Relaxed structures: Ti3Al

Shear strain was applied to Ti3Al between [1-100] and [0001]. The strain is the decrease of the right angle between them, in hundredths of a radian. Only the atoms relaxed in the strained cells.

Ti3Al (P63/mmc), relaxed in r2SCAN+rVV10 (our DFT code):
{"group": "P6_3/mmc", "cell": {"a": 5.733, "c": 4.621}, "sites": [["Al", "2c", "1/3", "2/3", 0.25], ["Ti", "6h", 0.1706, 0.3412, 0.75]]}

Ti3Al (P63/mmc), relaxed in SCAN+rVV10 (VASP):
{"group": "P6_3/mmc", "cell": {"a": 5.717, "c": 4.626}, "sites": [["Al", "2c", "1/3", "2/3", 0.25], ["Ti", "6h", 0.1698, 0.3395, 0.75]]}

Ti3Al (P63/mmc), +1.8% shear strain between [1-100] and [0001], relaxed in r2SCAN (our DFT code):
{"group": "C2/m", "cell": {"a": 9.953, "b": 5.746, "c": 4.631, "beta": 91.03}, "sites": [["Al", "4i", 0.1666, 0.5, 0.25], ["Ti", "4i", 0.1706, 0, 0.2469], ["Ti", "8j", 0.0854, 0.256, 0.7484]]}

Ti3Al (P63/mmc), +1.8% shear strain between [1-100] and [0001], relaxed in PBEsol (our DFT code):
{"group": "C2/m", "cell": {"a": 9.85, "b": 5.687, "c": 4.609, "beta": 91.03}, "sites": [["Al", "4i", 0.1666, 0.5, 0.25], ["Ti", "4i", 0.1701, 0, 0.2469], ["Ti", "8j", 0.085, 0.2551, 0.7484]]}

Ti3Al (P63/mmc), +1.8% shear strain between [1-100] and [0001], relaxed in r2SCAN+rVV10 (our DFT code):
{"group": "C2/m", "cell": {"a": 9.927, "b": 5.731, "c": 4.624, "beta": 91.03}, "sites": [["Al", "4i", 0.1666, 0.5, 0.25], ["Ti", "4i", 0.1706, 0, 0.2469], ["Ti", "8j", 0.0854, 0.2558, 0.7485]]}

Ti3Al (P63/mmc), +1.8% shear strain between [1-100] and [0001], relaxed in SCAN+rVV10 (VASP):
{"group": "C2/m", "cell": {"a": 9.907, "b": 5.72, "c": 4.625, "beta": 91.03}, "sites": [["Al", "4i", 0.1665, 0.5, 0.2501], ["Ti", "4i", 0.1707, 0, 0.2479], ["Ti", "8j", 0.0847, 0.2544, 0.7493]]}

Ti3Al (P63/mmc), +3.6% shear strain between [1-100] and [0001], relaxed in r2SCAN (our DFT code):
{"group": "C2/m", "cell": {"a": 9.954, "b": 5.746, "c": 4.632, "beta": 92.06}, "sites": [["Al", "4i", 0.1664, 0.5, 0.2499], ["Ti", "4i", 0.1706, 0, 0.2439], ["Ti", "8j", 0.0855, 0.2558, 0.7469]]}

Ti3Al (P63/mmc), +3.6% shear strain between [1-100] and [0001], relaxed in PBEsol (our DFT code):
{"group": "C2/m", "cell": {"a": 9.852, "b": 5.687, "c": 4.609, "beta": 92.06}, "sites": [["Al", "4i", 0.1664, 0.5, 0.25], ["Ti", "4i", 0.1699, 0, 0.2437], ["Ti", "8j", 0.0852, 0.2549, 0.747]]}

Ti3Al (P63/mmc), +3.6% shear strain between [1-100] and [0001], relaxed in r2SCAN+rVV10 (our DFT code):
{"group": "C2/m", "cell": {"a": 9.928, "b": 5.731, "c": 4.624, "beta": 92.06}, "sites": [["Al", "4i", 0.1664, 0.5, 0.2499], ["Ti", "4i", 0.1705, 0, 0.2439], ["Ti", "8j", 0.0855, 0.2557, 0.7469]]}

Ti3Al (P63/mmc), +3.6% shear strain between [1-100] and [0001], relaxed in SCAN+rVV10 (VASP):
{"group": "C2/m", "cell": {"a": 9.908, "b": 5.72, "c": 4.625, "beta": 92.06}, "sites": [["Al", "4i", 0.1665, 0.5, 0.2503], ["Ti", "4i", 0.1708, 0, 0.2424], ["Ti", "8j", 0.0844, 0.2541, 0.7476]]}

Ti3Al (P63/mmc), +5.4% shear strain between [1-100] and [0001], relaxed in r2SCAN (our DFT code):
{"group": "C2/m", "cell": {"a": 9.956, "b": 5.746, "c": 4.633, "beta": 93.09}, "sites": [["Al", "4i", 0.1661, 0.5, 0.2498], ["Ti", "4i", 0.1706, 0, 0.2411], ["Ti", "8j", 0.0857, 0.2555, 0.7452]]}

Ti3Al (P63/mmc), +5.4% shear strain between [1-100] and [0001], relaxed in PBEsol (our DFT code):
{"group": "C2/m", "cell": {"a": 9.854, "b": 5.687, "c": 4.61, "beta": 93.09}, "sites": [["Al", "4i", 0.166, 0.5, 0.2499], ["Ti", "4i", 0.1698, 0, 0.2407], ["Ti", "8j", 0.0855, 0.2545, 0.7453]]}

Ti3Al (P63/mmc), +5.4% shear strain between [1-100] and [0001], relaxed in r2SCAN+rVV10 (our DFT code):
{"group": "C2/m", "cell": {"a": 9.93, "b": 5.731, "c": 4.625, "beta": 93.09}, "sites": [["Al", "4i", 0.1661, 0.5, 0.2498], ["Ti", "4i", 0.1705, 0, 0.2411], ["Ti", "8j", 0.0856, 0.2553, 0.7452]]}

Ti3Al (P63/mmc), +5.4% shear strain between [1-100] and [0001], relaxed in SCAN+rVV10 (VASP):
{"group": "C2/m", "cell": {"a": 9.91, "b": 5.72, "c": 4.626, "beta": 93.09}, "sites": [["Al", "4i", 0.1661, 0.5, 0.2496], ["Ti", "4i", 0.1693, 0, 0.2382], ["Ti", "8j", 0.0848, 0.2535, 0.7434]]}
